Relaxed structures: C2H4N2NiS4

In C2H4N2NiS4, every S atom was replaced by O or Se. Each began in the structure of C2H4N2NiS4, and the atoms and the lattice relaxed within its symmetry.

C2H4N2NiS4 (P21/c), relaxed in rVV10:
{"group": "P2_1/c", "cell": {"a": 7.04, "b": 12.709, "c": 10.898, "beta": 129.24}, "sites": [["C", "4e", 0.1399, 0.2385, 0.2468], ["C", "4e", 0.4973, 0.5247, 0.8031], ["H", "4e", 0.2402, 0.5878, 0.0509], ["H", "4e", 0.271, 0.0121, 0.4547], ["H", "4e", 0.349, 0.2365, 0.9858], ["H", "4e", 0.3973, 0.1473, 0.8845], ["N", "4e", 0.3024, 0.2105, 0.8807], ["N", "4e", 0.3335, 0.5222, 0.0596], ["Ni", "4e", 0.1682, 0.627, 0.5254], ["S", "4e", 0.0209, 0.6277, 0.2743], ["S", "4e", 0.0566, 0.2277, 0.5644], ["S", "4e", 0.332, 0.6346, 0.7785], ["S", "4e", 0.4092, 0.0145, 0.1219]]}

C2H4N2NiSe4 (P21/c), held on the lattice of C2H4N2NiS4, relaxed in rVV10:
{"group": "P2_1/c", "cell": {"a": 7.037, "b": 12.716, "c": 10.901, "beta": 129.27}, "sites": [["C", "4e", 0.18, 0.2434, 0.2745], ["C", "4e", 0.4798, 0.5157, 0.8014], ["H", "4e", 0.2493, 0.593, 0.0495], ["H", "4e", 0.2783, 0.0092, 0.4564], ["H", "4e", 0.4205, 0.2458, 0.016], ["H", "4e", 0.4806, 0.1614, 0.916], ["N", "4e", 0.3492, 0.5288, 0.0611], ["N", "4e", 0.3641, 0.2154, 0.9098], ["Ni", "4e", 0.1452, 0.627, 0.5103], ["Se", "4e", 0.0205, 0.6301, 0.2537], ["Se", "4e", 0.0818, 0.2173, 0.5746], ["Se", "4e", 0.293, 0.6348, 0.77], ["Se", "4e", 0.3842, 0.0266, 0.1045]]}
